Computed properties of ScTiO (P4/nmm)

The starting structure is a calculated one from the Alexandria database (agm005692344).

How was it computed?
r2SCAN: meta-GGA DFT (our DFT code), gave the structure
HSE06: hybrid DFT (our DFT code), relaxed for itself

Computing times, on virtual CPUs of a shared AMD EPYC server
Method | k-points | One run
r2SCAN (our DFT code) | 13×13×5 | 23 s on 1 CPU
r2SCAN+rVV10 (our DFT code) | 13×13×5 | 22 s on 1 CPU
HSE06 (our DFT code) | 11×11×4 | 30 s on 4 CPUs
One run is the wall time to compute the 6-atom cell from scratch, at fixed geometry with those k-points, plus any analysis of its bands, orbitals and charges, which differs between methods.

The plasma energy is the unscreened one, from the bands' slopes on the Fermi surface, which was sampled on a fine grid of its own, and not on the k-mesh. It is not the plasmon's energy, which is shifted by transitions between bands. Among metals that have been measured, Drude fits to optical data mostly come within 10% of such values for simple and noble metals. They are up to about 40% lower for transition metals and their compounds, and lower still for strongly correlated ones. The mean over directions is a root mean square. The product ρλ of resistivity and mean free path follows from the Fermi surface alone, which was sampled on a fine grid of its own, and not on the k-mesh. It assumes one mean free path λ for all electrons, and gives neither ρ nor λ by itself. The smaller it is, the less resistivity a thin film's or wire's surfaces add. As a guide to real films it is rough: among metals that have been measured, fits to resistivity against thickness match it for some, and are larger for most, at times tenfold. The mean over directions is a harmonic one. HSE06 tends to make a metal's bands too wide and its moments too large, so a GGA is often nearer to measurement.

Where are the atoms?
The crystal is tetragonal (P4/nmm). Its primitive cell in POSCAR format:
ScTiO
1.0
3.1582 0 0
0 3.1582 0
0 0 7.9732
O Sc Ti
2 2 2
Direct
0.5 0 0.8722
0 0.5 0.1278
0.5 0 0.1489
0 0.5 0.8511
0.5 0 0.5965
0 0.5 0.4035

What does the calculation predict?
Property | Method and value
Formation energy (eV/atom) | r2SCAN gives −2.123, HSE06 gives −1.994
Volume per atom (Å³) | r2SCAN gives 13.25, HSE06 gives 13.17
Drude plasma energy (mean over directions), in eV | r2SCAN gives 3.94
Resistivity times mean free path, ρλ (mean over directions), in 10⁻¹⁶ Ω m² | r2SCAN gives 11.4

It has no band gap in r2SCAN, and the states at the Fermi level are mainly Ti d and Sc d. It has none in HSE06 either.

What is known of its stability?
At 0 K, PBEsol in our DFT code finds an imaginary vibration in a supercell of 192 atoms, which may only come from too few k-points, though PBEsol in the program VASP finds no imaginary vibration at the zone centre.